Relaxed structures: Ge2Bi2S2Te3

One point defect at a time was put into Ge2Bi2S2Te3: Te vacancy (next to 6 Bi); S-on-Te antisite (next to 6 Bi); Te vacancy (next to 3 Ge). The perfect cell has 36 atoms. Its lattice was held, and the atoms relaxed.

Ge2Bi2S2Te3 (R3m), relaxed in rVV10:
{"group": "R3m", "cell": {"a": 4.225, "c": 52.344}, "sites": [["Bi", "3a", 0, 0, 0.0979], ["Bi", "3a", 0, 0, 0.6807], ["Ge", "3a", 0, 0, 0.5117], ["Ge", "3a", 0, 0, 0.9189], ["S", "3a", 0, 0, 0.604], ["S", "3a", 0, 0, 0.989], ["Te", "3a", 0, 0, 0.2065], ["Te", "3a", 0, 0, 0.3903], ["Te", "3a", 0, 0, 0.801]]}

A neutral Te vacancy (next to 6 Bi) in Ge2Bi2S2Te3 (R3m), 36-atom cell, spin-polarized, relaxed in r2SCAN+rVV10:
{"group": "R3m", "cell": {"a": 8.255, "c": 51.763}, "sites": [["Bi", "3a", 0, 0, 0.4007], ["Bi", "3a", 0, 0, 0.8181], ["Bi", "9b", 0.0179, 0.509, 0.8163], ["Bi", "9b", 0.177, 0.3539, 0.7354], ["Ge", "3a", 0, 0, 0.5834], ["Ge", "3a", 0, 0, 0.9889], ["Ge", "9b", 0.0009, 0.5004, 0.5834], ["Ge", "9b", 0.1674, 0.3349, 0.3227], ["S", "3a", 0, 0, 0.5051], ["S", "3a", 0, 0, 0.8979], ["S", "9b", 0.0003, 0.5002, 0.8983], ["S", "9b", 0.1674, 0.3347, 0.8436], ["Te", "3a", 0, 0, 0.2949], ["Te", "3a", 0, 0, 0.7018], ["Te", "9b", 0.0001, 0.5, 0.2944], ["Te", "9b", 0.1668, 0.3337, 0.0309], ["Te", "9b", 0.168, 0.3359, 0.4414]]}

A neutral Te vacancy (next to 6 Bi) in Ge2Bi2S2Te3 (R3m), 36-atom cell, spin-polarized, relaxed in rVV10:
{"group": "R3m", "cell": {"a": 8.449, "c": 52.344}, "sites": [["Bi", "3a", 0, 0, 0.4025], ["Bi", "3a", 0, 0, 0.82], ["Bi", "9b", 0.0116, 0.5058, 0.8177], ["Bi", "9b", 0.1781, 0.3561, 0.7364], ["Ge", "3a", 0, 0, 0.5812], ["Ge", "3a", 0, 0, 0.9887], ["Ge", "9b", 0.0004, 0.5002, 0.581], ["Ge", "9b", 0.1678, 0.3356, 0.3222], ["S", "3a", 0, 0, 0.5071], ["S", "3a", 0, 0, 0.8953], ["S", "9b", 0.1667, 0.3334, 0.2295], ["S", "9b", 0.1685, 0.337, 0.8442], ["Te", "3a", 0, 0, 0.2944], ["Te", "3a", 0, 0, 0.7035], ["Te", "9b", 0.167, 0.3339, 0.6272], ["Te", "9b", 0.1675, 0.3351, 0.0321], ["Te", "9b", 0.1686, 0.3372, 0.4425]]}

A neutral S-on-Te antisite (next to 6 Bi) in Ge2Bi2S2Te3 (R3m), 36-atom cell, relaxed in r2SCAN+rVV10:
{"group": "R3m", "cell": {"a": 8.255, "c": 51.763}, "sites": [["Bi", "3a", 0, 0, 0.3995], ["Bi", "3a", 0, 0, 0.8178], ["Bi", "9b", 0.0089, 0.5045, 0.816], ["Bi", "9b", 0.1732, 0.3464, 0.7368], ["Ge", "3a", 0, 0, 0.583], ["Ge", "3a", 0, 0, 0.9884], ["Ge", "9b", 0.0007, 0.5004, 0.989], ["Ge", "9b", 0.0008, 0.5004, 0.583], ["S", "3a", 0, 0, 0.1106], ["S", "3a", 0, 0, 0.5068], ["S", "3a", 0, 0, 0.8975], ["S", "9b", 0.0002, 0.5001, 0.8979], ["S", "9b", 0.1682, 0.3363, 0.8427], ["Te", "3a", 0, 0, 0.2943], ["Te", "3a", 0, 0, 0.703], ["Te", "9b", 0.0007, 0.5003, 0.2942], ["Te", "9b", 0.0037, 0.5019, 0.6982], ["Te", "9b", 0.1668, 0.3335, 0.4418]]}

A neutral S-on-Te antisite (next to 6 Bi) in Ge2Bi2S2Te3 (R3m), 36-atom cell, relaxed in rVV10:
{"group": "R3m", "cell": {"a": 8.449, "c": 52.344}, "sites": [["Bi", "3a", 0, 0, 0.4011], ["Bi", "3a", 0, 0, 0.8197], ["Bi", "9b", 0.0082, 0.5041, 0.817], ["Bi", "9b", 0.1729, 0.3459, 0.7379], ["Ge", "3a", 0, 0, 0.5808], ["Ge", "3a", 0, 0, 0.9884], ["Ge", "9b", 0.0004, 0.5002, 0.9888], ["Ge", "9b", 0.0005, 0.5003, 0.5807], ["S", "3a", 0, 0, 0.1105], ["S", "3a", 0, 0, 0.5077], ["S", "3a", 0, 0, 0.895], ["S", "9b", 0.1669, 0.3338, 0.2291], ["S", "9b", 0.1692, 0.3383, 0.8435], ["Te", "3a", 0, 0, 0.2939], ["Te", "3a", 0, 0, 0.7038], ["Te", "9b", 0.0006, 0.5003, 0.2938], ["Te", "9b", 0.0033, 0.5016, 0.6995], ["Te", "9b", 0.1672, 0.3344, 0.4428]]}

A neutral Te vacancy (next to 3 Ge) in Ge2Bi2S2Te3 (R3m), 36-atom cell, relaxed in r2SCAN+rVV10:
{"group": "R3m", "cell": {"a": 8.255, "c": 51.763}, "sites": [["Bi", "3a", 0, 0, 0.3171], ["Bi", "3a", 0, 0, 0.8996], ["Bi", "9b", 0.0026, 0.5013, 0.3195], ["Bi", "9b", 0.0128, 0.5064, 0.9018], ["Ge", "3a", 0, 0, 0.0835], ["Ge", "3a", 0, 0, 0.4883], ["Ge", "9b", 0.0037, 0.5019, 0.0836], ["Ge", "9b", 0.1707, 0.3415, 0.8227], ["S", "3a", 0, 0, 0.0103], ["S", "3a", 0, 0, 0.3977], ["S", "9b", 0.0072, 0.5036, 0.0109], ["S", "9b", 0.1683, 0.3367, 0.7316], ["Te", "3a", 0, 0, 0.1881], ["Te", "3a", 0, 0, 0.6062], ["Te", "9b", 0.0045, 0.5023, 0.1986], ["Te", "9b", 0.0064, 0.5032, 0.6095], ["Te", "9b", 0.167, 0.3341, 0.1271]]}

A neutral Te vacancy (next to 3 Ge) in Ge2Bi2S2Te3 (R3m), 36-atom cell, relaxed in rVV10:
{"group": "R3m", "cell": {"a": 8.449, "c": 52.344}, "sites": [["Bi", "3a", 0, 0, 0.3174], ["Bi", "3a", 0, 0, 0.8999], ["Bi", "9b", 0.0024, 0.5012, 0.3208], ["Bi", "9b", 0.0108, 0.5054, 0.9027], ["Ge", "3a", 0, 0, 0.0814], ["Ge", "3a", 0, 0, 0.488], ["Ge", "9b", 0.0029, 0.5015, 0.0817], ["Ge", "9b", 0.1713, 0.3425, 0.823], ["S", "3a", 0, 0, 0.0112], ["S", "3a", 0, 0, 0.396], ["S", "9b", 0.0004, 0.5002, 0.3966], ["S", "9b", 0.0094, 0.5047, 0.0113], ["Te", "3a", 0, 0, 0.1896], ["Te", "3a", 0, 0, 0.607], ["Te", "9b", 0.0002, 0.5001, 0.7936], ["Te", "9b", 0.0051, 0.5026, 0.1992], ["Te", "9b", 0.0081, 0.5041, 0.6098]]}
